Relaxed structures: Sc2AlN3

In Sc2AlN3, every Sc atom was replaced by Y or In. Each began in the structure of Sc2AlN3, and the atoms and the lattice relaxed within its symmetry.

Y2AlN3 (Immm), unstable to distortion according to a learned potential, relaxed in LDA (CP2K):
{"group": "Immm", "cell": {"a": 3.213, "b": 4.742, "c": 9.626}, "sites": [["Al", "2c", 0, 0, 0.5], ["N", "2b", 0, 0.5, 0.5], ["N", "4j", 0, 0.5, 0.1484], ["Y", "4i", 0, 0, 0.1664]]}

In2AlN3 (Immm), unstable to distortion according to a learned potential, relaxed in LDA (CP2K):
{"group": "Immm", "cell": {"a": 3.117, "b": 4.493, "c": 9.486}, "sites": [["Al", "2c", 0, 0, 0.5], ["In", "4i", 0, 0, 0.1665], ["N", "2b", 0, 0.5, 0.5], ["N", "4j", 0, 0.5, 0.1469]]}

In2AlN3 (Immm), held on the lattice of Sc2AlN3, relaxed in LDA (CP2K):
{"group": "Immm", "cell": {"a": 3.032, "b": 4.379, "c": 9.068}, "sites": [["Al", "2c", 0, 0, 0.5], ["In", "4i", 0, 0, 0.1683], ["N", "2b", 0, 0.5, 0.5], ["N", "4j", 0, 0.5, 0.1468]]}
